Computed properties of V4Mn4N (Imm2)

V4Mn4N was derived from V4Fe4N (Imm2; itself made from Fe8N by substitution) by replacing Fe by Mn.

Structure relaxed by PBEsol in the program Quantum ESPRESSO. Also run on that structure: LDA (VASP). Relaxed separately: the machine-learned potential PET-OMat-S.

Computing times, on virtual CPUs of a shared server
Method | k-points | One run
PBEsol (Quantum ESPRESSO) | 7×7×7 | 8.5 min on 8 CPUs
LDA (VASP) | 7×7×7 | not given
PET-OMat-S | n/a | under 1 s on 1 CPU
One run is the wall time to compute the 9-atom cell from scratch, at fixed geometry with those k-points, plus any analysis of its bands, orbitals and charges, which differs between methods.

The density of states is a broadened average over interpolated bands, and can be 20% or more from the value at the Fermi level itself. The formation energy's elemental references include antiferromagnetic fcc Mn. The spins were started parallel, and another order may lie lower.

{"space_group": "Imm2 (No. 44)", "abc_angstrom": [5.667, 6.144, 5.663], "angles": [90, 90, 90], "sites": [["N", "2b", 0.5, 0, 0.487], ["V", "4d", 0, 0.2503, 0.4995], ["V", "4c", 0.2545, 0, 0.7436], ["Mn", "4d", 0, 0.2047, 0.0082], ["Mn", "4c", 0.2629, 0, 0.2552]]}

Formation energy (eV/atom): PBEsol gives −0.328, PET-OMat-S gives −0.286
Spin moment per atom (μB): PBEsol gives 0.23, LDA gives 0.00
Volume per atom (Å³): PBEsol gives 10.96, PET-OMat-S gives 11.33
Bulk modulus (GPa): PET-OMat-S gives 203
Density of states at E_F (states/eV per atom): PBEsol gives 0.98, LDA gives 1.16

It has no band gap in PBEsol, and the states at the Fermi level are mainly Mn d and V d.

At 0 K, PET-OMat-S finds no imaginary vibration in a supercell of 72 atoms.